Magnetic moments of TaNbMn4 (Amm2)

The starting structure is that of NbMn2 (P-6m2), with the Nb on one of its sites replaced by Ta.

Method
VASP relaxed the atoms and the lattice in PBE, with PBE PAW potentials (Mn_pv, Nb_pv, Ta_pv), a 520 eV cutoff, Gaussian smearing of 0.1 eV and 6×4×3 k-points along the computed cell's own vectors. The spins are collinear and spin–orbit coupling is left out, so no moment has an orbital part. An atom's moment is the part within a sphere round it, so the atoms' moments needn't add up to the cell's. In a test, such moments on V to Ni lay typically 0.2 to 0.4 μB from measured ordered moments. In a test, a search of spin orders like the one below ended with antiparallel spins for three in four known antiferromagnets, and with parallel ones for seven in eight ferromagnets.

Computing times, on virtual CPUs of a shared Intel Xeon server
Method | k-points | Work | Runs | Total CPU time
PBE (VASP) | 6×4×3 | 1 cell of 24 atoms, relaxed | 10 | 22 h
A total includes any relaxation, mostly from another method's geometry, and further runs for band edges, spin states, other properties or references, whose cells and meshes can differ.

The relaxed crystal lies within 0.1 Å of the higher symmetry P-6m2. In a test of crystals so near a higher symmetry, about one in twenty had stopped over 1 meV per atom short of its minimum. The PBE formation energy is against the pure elements, each relaxed by the same method, and has no fitted corrections. In a test on known compounds, such values lay typically 0.05 eV per atom from measured enthalpies, and over 0.18 in one case of ten. It doesn't show whether the crystal is stable against other compounds.

Structure
The crystal is orthorhombic (Amm2). Its 24-atom cell in fractional coordinates:
a, b, c = 4.822, 7.934, 8.323 Å; α, β, γ = 90°, 90°, 90°
Mn 0.5 0.5 0.6598
Mn 0.7543 0 0.7472
Mn 0.2457 0 0.7472
Mn 0.7551 0.5 0.9196
Mn 0.5 0.2505 0.8332
Mn 0.5 0.7495 0.8332
Mn 0 0 0.5071
Mn 0.2449 0.5 0.9196
Mn 0 0.5 0.1598
Mn 0.2543 0 0.2472
Mn 0.7457 0 0.2472
Mn 0.2551 0.5 0.4196
Mn 0 0.2505 0.3332
Mn 0 0.7495 0.3332
Mn 0.5 0 0.0071
Mn 0.7449 0.5 0.4196
Nb 0 0.3136 0.6678
Nb 0 0.6864 0.6678
Nb 0.5 0.3136 0.1678
Nb 0.5 0.6864 0.1678
Ta 0 0.814 0.9988
Ta 0 0.186 0.9988
Ta 0.5 0.814 0.4988
Ta 0.5 0.186 0.4988

Spin moments in μB, in the same order of atoms:
PBE: 0.69 0.87 0.87 0.83 1.03 1.03 −0.73 0.83 −0.69 −0.87 −0.87 −0.83 −1.03 −1.03 0.73 −0.83 −0.04 −0.04 0.04 0.04 −0.03 −0.03 0.03 0.03

Results
Net spin moment of the 24-atom cell: PBE gives 0.00 μB
Formation energy: PBE gives −0.180 eV/atom
Volume: PBE gives 13.27 Å³ per atom

In PBE the state given has antiparallel spins that cancel, and no gap or one of under 0.1 eV. Its spins started with sizes of 4 μB on Mn. The cell was doubled to hold this order. The crystal was first relaxed from a start with parallel spins, and two other patterns of signs were then tried at that geometry. The lower lay 6 meV per atom of Mn below the first state, so it was relaxed in its turn and is the one given. The first had antiparallel spins that don't cancel, with a net moment of 6.04 μB for this cell. So small a difference leaves the true order open. The relaxation kept the symmetry of the atoms and their starting spins. Any distortions of under 0.02 Å were then averaged out. The crystal started in the space group P-6m2 and ended in Amm2. That change may belong to this one state at 0 K, and need not be seen in a sample.